Relaxed structures: Hf2ZrTiO8

In Hf2ZrTiO8, every Ti atom was replaced by Ge, Nb or Mo. Each began in the structure of Hf2ZrTiO8, and the atoms and the lattice relaxed within its symmetry.

Hf2ZrTiO8 (Pmm2), unstable to distortion according to a learned potential, relaxed in PBE (GPAW):
{"group": "Pmm2", "cell": {"a": 3.558, "b": 3.565, "c": 10.475}, "sites": [["Hf", "1a", 0, 0, 0.0001], ["Hf", "1d", 0.5, 0.5, 0.2536], ["O", "1b", 0, 0.5, 0.1559], ["O", "1b", 0, 0.5, 0.4139], ["O", "1b", 0, 0.5, 0.6513], ["O", "1b", 0, 0.5, 0.9029], ["O", "1c", 0.5, 0, 0.098], ["O", "1c", 0.5, 0, 0.3491], ["O", "1c", 0.5, 0, 0.5852], ["O", "1c", 0.5, 0, 0.8439], ["Ti", "1a", 0, 0, 0.4996], ["Zr", "1d", 0.5, 0.5, 0.7466]]}

Hf2ZrGeO8 (Pmm2), unstable to distortion according to a learned potential, relaxed in PBE (GPAW):
{"group": "Pmm2", "cell": {"a": 3.532, "b": 3.56, "c": 10.682}, "sites": [["Ge", "1a", 0, 0, 0.4981], ["Hf", "1a", 0, 0, 0.9998], ["Hf", "1d", 0.5, 0.5, 0.251], ["O", "1b", 0, 0.5, 0.1567], ["O", "1b", 0, 0.5, 0.4165], ["O", "1b", 0, 0.5, 0.6584], ["O", "1b", 0, 0.5, 0.9064], ["O", "1c", 0.5, 0, 0.0953], ["O", "1c", 0.5, 0, 0.3427], ["O", "1c", 0.5, 0, 0.582], ["O", "1c", 0.5, 0, 0.8433], ["Zr", "1d", 0.5, 0.5, 0.7498]]}

Hf2ZrNbO8 (Pmm2), relaxed in PBE (GPAW):
{"group": "Pmm2", "cell": {"a": 3.595, "b": 3.595, "c": 10.386}, "sites": [["Hf", "1a", 0, 0, 0.0002], ["Hf", "1d", 0.5, 0.5, 0.2525], ["Nb", "1a", 0, 0, 0.4999], ["O", "1b", 0, 0.5, 0.1527], ["O", "1b", 0, 0.5, 0.4054], ["O", "1b", 0, 0.5, 0.6478], ["O", "1b", 0, 0.5, 0.9007], ["O", "1c", 0.5, 0, 0.1001], ["O", "1c", 0.5, 0, 0.3523], ["O", "1c", 0.5, 0, 0.5938], ["O", "1c", 0.5, 0, 0.8472], ["Zr", "1d", 0.5, 0.5, 0.7475]]}
